AgSnBi (F-43m)

The starting structure is a calculated one from the Alexandria database (agm001237083).

Method
The geometry is from PBEsol (VASP, 500 eV cutoff) under symmetry constraints. Values from the machine-learned potential PET-OMAD-S and r2SCAN (VASP) follow a separate relaxation.

Computing times, on virtual CPUs of a shared Intel Xeon server
Method | k-points | One run
PBEsol (VASP) | 10×10×10 | 28 s on 1 CPU
r2SCAN (VASP) | 10×10×10 | 3.4 min on 1 CPU
OFR2 (VASP) | 10×10×10 | 77 s on 1 CPU
HSE06 (VASP) | 10×10×10 | 7.4 min on 16 CPUs
sX-LDA (VASP) | 6×6×6 | 7.9 min on 16 CPUs
RPA@r2SCAN (VASP) | n/a | 52 min on 16 CPUs
PET-OMAD-S | n/a | under 1 s on 1 CPU
One run is the wall time to compute the 3-atom cell from scratch, at fixed geometry with those k-points, plus any analysis of its bands, orbitals and charges, which differs between methods. HSE06 (VASP) takes its exact exchange from every second k-point along each axis. The RPA's time for a cell covers about twenty starts of its program, on the primitive cell and several k-meshes, which count as one run.

The thermal expansion is from quasi-harmonic theory to first order, for the perfect crystal. Against 85 measured crystals, PBEsol's mean coefficient was typically 8% off in insulators and 12% in metals, mostly too low, and one time in ten a quarter off or more. The phonons were computed in supercells, with k-meshes of their own and a smearing of 0.3 eV. The heat capacity is that of harmonic phonons and any free electrons at the static lattice, with the work of expansion. Against 97 measured crystals, PBEsol's heat capacity was typically 1.5% off, and one time in ten 5% or more.

Structure
Cubic, F-43m (No. 216), with a = 6.830 Å
Ag 4a (0, 0, 0)
Sn 4c (1/4, 1/4, 1/4)
Bi 4d (1/4, 1/4, 3/4)

Properties
Method | Formation energy (eV/atom) | Volume per atom (Å³) | Mean linear thermal expansion coefficient at 300 K (10⁻⁶/K) | Heat capacity at constant pressure at 300 K (J/(K·mol of atoms))
PBEsol | 0.028 | 26.55 | 17.0 | 25.7
PET-OMAD-S | 0.044 | 26.62 | n/a | n/a
r2SCAN | 0.129 | 27.42 | n/a | n/a

It has no band gap in PBEsol. It has none in HSE06 either.

Stability
At 0 K, PBEsol finds no imaginary vibration at the zone centre, though r2SCAN finds almost no stiffness against one strain. In PBEsol it is unstable against its elements. The RPA's numerical error is about 5 meV per atom in a crystal with a clear gap and 15 in one without, or at times three times that, so it doesn't resolve smaller differences. In RPA@r2SCAN (VASP), at the PBEsol geometry and so with some strain energy, this crystal's formation energy from the elements is 0.122 eV/atom.